Relaxed structures: MgGd2Ge2

Biaxial strain was applied to MgGd2Ge2 in the (100) plane. Positive strain is tensile. The atoms and the rest of the lattice relaxed, so that the only stress is the imposed one.

MgGd2Ge2 (P4/mbm), spin-polarized, relaxed in PBEsol (VASP):
{"group": "P4/mbm", "cell": {"a": 7.254, "c": 4.224}, "sites": [["Gd", "4g", 0.1772, 0.3228, 0], ["Ge", "4h", 0.1226, 0.6226, 0.5], ["Mg", "2b", 0, 0, 0.5]]}

MgGd2Ge2 (P4/mbm), -0.5% biaxial strain in the (100) plane, spin-polarized, relaxed in PBEsol (VASP):
{"group": "Pbam", "cell": {"a": 7.217, "b": 7.281, "c": 4.203}, "sites": [["Gd", "4g", 0.1772, 0.6772, 0], ["Ge", "4h", 0.1229, 0.3778, 0.5], ["Mg", "2b", 0, 0, 0.5]]}

MgGd2Ge2 (P4/mbm), +0.5% biaxial strain in the (100) plane, spin-polarized, relaxed in PBEsol (VASP):
{"group": "Pbam", "cell": {"a": 7.227, "b": 7.29, "c": 4.245}, "sites": [["Gd", "4g", 0.1772, 0.3229, 0], ["Ge", "4h", 0.123, 0.6223, 0.5], ["Mg", "2b", 0, 0, 0.5]]}

MgGd2Ge2 (P4/mbm), +1% biaxial strain in the (100) plane, spin-polarized, relaxed in PBEsol (VASP):
{"group": "Pbam", "cell": {"a": 7.201, "b": 7.326, "c": 4.266}, "sites": [["Gd", "4g", 0.1772, 0.323, 0], ["Ge", "4h", 0.1233, 0.6221, 0.5], ["Mg", "2b", 0, 0, 0.5]]}

MgGd2Ge2 (P4/mbm), +1% biaxial strain in the (100) plane, other dimensions held, spin-polarized, relaxed in PBEsol (VASP):
{"group": "Pbam", "cell": {"a": 7.254, "b": 7.326, "c": 4.266}, "sites": [["Gd", "4g", 0.1772, 0.3228, 0], ["Ge", "4h", 0.1229, 0.6221, 0.5], ["Mg", "2b", 0, 0, 0.5]]}
